Relaxed structures: LaY3Sc4O12

In LaY3Sc4O12, one Sc atom in 8 (site 1 of 2) was replaced by Ti or Hf. All runs used one cell of 40 atoms, in which the atoms and the lattice relaxed.

LaY3Sc4O12 (Pm), relaxed in r2SCAN:
{"group": "Pm", "cell": {"a": 5.485, "b": 7.959, "c": 5.741, "beta": 90.03}, "sites": [["La", "1a", 0.9975, 0, 0.9972], ["O", "1a", 0.5826, 0, 0.8933], ["O", "1a", 0.8588, 0, 0.4119], ["O", "1b", 0.1151, 0.5, 0.5002], ["O", "1b", 0.3539, 0.5, 0.0062], ["O", "2c", 0.1847, 0.1944, 0.7434], ["O", "2c", 0.3009, 0.1888, 0.2581], ["O", "2c", 0.6844, 0.3206, 0.6453], ["O", "2c", 0.7942, 0.3178, 0.1393], ["Sc", "2c", 0.4833, 0.255, 0.9464], ["Sc", "2c", 0.9873, 0.2538, 0.444], ["Y", "1a", 0.4646, 0, 0.5073], ["Y", "1b", 0.5029, 0.5, 0.3877], ["Y", "1b", 0.9656, 0.5, 0.8805]]}

Ti substituting for Sc (site 1 of 2) in LaY3Sc4O12 (Pm), 1 in 8, spin-polarized, relaxed in r2SCAN:
40
Lattice="-5.4631 -0.033 -5.7373 5.482 0.0032 -5.7515 -0.0263 -7.9105 -0.0207" pbc="T T T"
Y 0.224 -4.018 -10.809
O -1.011 -6.4 -10.032
O -1.014 -1.537 -10.006
O 1.75 -5.453 -9.459
O 1.729 -2.566 -9.473
Y -2.558 -7.938 -8.687
O -0.622 -3.978 -8.636
Sc 0.066 -5.926 -8.311
Sc 0.077 -2.031 -8.3
O 0.78 -0.024 -8.109
Y -2.736 -4.026 -7.965
Y 2.731 -3.981 -7.981
O -1.679 -6.398 -7.251
O 3.815 -6.401 -7.251
O -1.643 -1.529 -7.22
O 3.828 -1.474 -7.242
O 1.111 -5.409 -6.559
O 1.13 -2.537 -6.554
O -4.328 -5.492 -6.535
O -4.341 -2.558 -6.54
La -0.044 -7.897 -5.758
O 3.549 -3.957 -5.798
La -5.472 -7.941 -5.747
O -1.965 -4.026 -5.749
Ti -2.646 -5.913 -5.455
Sc 2.813 -5.896 -5.455
Sc -2.646 -2.043 -5.437
Sc 2.827 -2.017 -5.449
O -3.181 -7.889 -5.18
O 2.242 -7.906 -5.156
Y 0.185 -3.966 -5.052
O -1.037 -6.322 -4.298
O -1.01 -1.56 -4.285
O 1.717 -5.388 -3.721
O 1.73 -2.553 -3.712
Y -2.584 -7.872 -2.944
O -0.625 -3.96 -2.863
Sc 0.059 -5.912 -2.567
Sc 0.068 -2.01 -2.554
O 0.769 -0.006 -2.38

Ti substituting for Sc (site 1 of 2) in LaY3Sc4O12 (Pm), 1 in 8, spin-polarized, relaxed in PBEsol:
40
Lattice="-5.4311 -0.0369 -5.7109 5.444 0.0042 -5.7195 -0.0298 -7.8617 -0.0227" pbc="T T T"
Y 0.222 -4 -10.755
O -1.017 -6.375 -9.978
O -1.019 -1.52 -9.953
O 1.741 -5.426 -9.419
O 1.712 -2.56 -9.428
Y -2.545 -7.891 -8.651
O -0.625 -3.956 -8.599
Sc 0.058 -5.894 -8.271
Sc 0.073 -2.02 -8.261
O 0.774 -0.029 -8.068
Y -2.724 -4.011 -7.924
Y 2.702 -3.959 -7.935
O -1.68 -6.354 -7.211
O 3.791 -6.367 -7.205
O -1.634 -1.517 -7.182
O 3.805 -1.452 -7.198
O -4.299 -5.464 -6.506
O 1.098 -5.375 -6.528
O -4.316 -2.551 -6.51
O 1.121 -2.529 -6.524
O 3.527 -3.933 -5.771
La -5.447 -7.896 -5.731
La -0.062 -7.842 -5.742
O -1.954 -4.011 -5.721
Ti -2.633 -5.88 -5.428
Sc 2.788 -5.862 -5.427
Sc -2.633 -2.034 -5.411
Sc 2.803 -2.003 -5.42
O -3.165 -7.834 -5.165
O 2.209 -7.857 -5.129
Y 0.184 -3.941 -5.024
O -1.047 -6.292 -4.267
O -1.009 -1.54 -4.262
O 1.698 -5.348 -3.706
O 1.713 -2.545 -3.694
Y -2.566 -7.818 -2.937
O -0.634 -3.936 -2.854
Sc 0.056 -5.877 -2.554
Sc 0.066 -1.997 -2.542
O 0.769 -0.007 -2.361

Hf substituting for Sc (site 1 of 2) in LaY3Sc4O12 (Pm), 1 in 8, relaxed in r2SCAN:
40
Lattice="-5.5191 0.0149 -5.7713 5.4891 0.0026 -5.7387 0.009 -7.9607 0.0122" pbc="T T T"
Y 0.113 -3.902 -10.789
O -1.003 -1.602 -10.063
O -1.034 -6.413 -10.009
O 1.738 -5.362 -9.475
O 1.748 -2.502 -9.44
Y -2.584 0.009 -8.699
O -0.648 -3.973 -8.616
Sc 0.057 -5.932 -8.295
Sc 0.052 -2.001 -8.295
O 0.763 -7.945 -8.11
Y -2.779 -3.908 -8.016
Y 2.72 -3.934 -7.944
O -1.713 -1.509 -7.271
O 3.824 -6.492 -7.233
O -1.702 -6.447 -7.212
O 3.807 -1.541 -7.234
O -4.391 -2.507 -6.566
O -4.39 -5.425 -6.533
O 1.122 -5.427 -6.543
O 1.106 -2.508 -6.537
O -1.957 -3.982 -5.803
O 3.543 -3.99 -5.786
La 5.472 -0.016 -5.755
La 0.06 -0.017 -5.745
Sc -2.677 -2.007 -5.454
Hf -2.681 -5.91 -5.439
Sc 2.839 -5.931 -5.428
Sc 2.829 -2.037 -5.427
O -3.198 -7.915 -5.13
O 2.331 -0.007 -5.13
Y 0.194 -3.978 -5.038
O -1.008 -6.356 -4.31
O -1.024 -1.531 -4.282
O 1.746 -5.389 -3.691
O 1.734 -2.54 -3.71
O -0.65 -3.977 -2.875
Y -2.572 -0.065 -2.901
Sc 0.065 -2.016 -2.554
Sc 0.066 -5.936 -2.539
O 0.782 -7.952 -2.382

Hf substituting for Sc (site 1 of 2) in LaY3Sc4O12 (Pm), 1 in 8, relaxed in PBEsol:
40
Lattice="-5.4876 0.0155 -5.7454 5.4541 0.0027 -5.7095 0.0094 -7.9098 0.0127" pbc="T T T"
Y 0.11 -3.876 -10.731
O -1.03 -6.375 -9.96
O -0.997 -1.589 -10.017
O 1.724 -5.326 -9.424
O 1.734 -2.495 -9.395
Y -2.568 0.005 -8.662
O -0.651 -3.947 -8.574
Sc 0.054 -5.896 -8.254
Sc 0.052 -1.986 -8.256
O 0.763 -7.896 -8.066
Y -2.766 -3.875 -7.974
Y 2.698 -3.91 -7.902
O 3.803 -6.452 -7.193
O -1.687 -6.419 -7.177
O -1.706 -1.499 -7.238
O 3.783 -1.522 -7.199
O -4.373 -5.388 -6.501
O 1.113 -5.393 -6.508
O -4.366 -2.493 -6.537
O 1.096 -2.49 -6.503
O -1.939 -3.954 -5.78
O 3.527 -3.962 -5.764
La 0.059 -0.017 -5.727
La 5.429 -0.014 -5.735
Hf -2.667 -5.874 -5.415
Sc 2.82 -5.89 -5.397
Sc -2.665 -1.993 -5.427
Sc 2.811 -2.023 -5.402
O -3.195 -7.871 -5.107
O 2.314 -0.005 -5.106
Y 0.195 -3.949 -5.011
O -1.005 -6.333 -4.281
O -1.02 -1.513 -4.263
O 1.733 -5.345 -3.672
O 1.723 -2.52 -3.691
O -0.652 -3.951 -2.868
Y -2.551 -0.057 -2.895
Sc 0.066 -5.897 -2.526
Sc 0.063 -2 -2.542
O 0.782 -7.9 -2.362
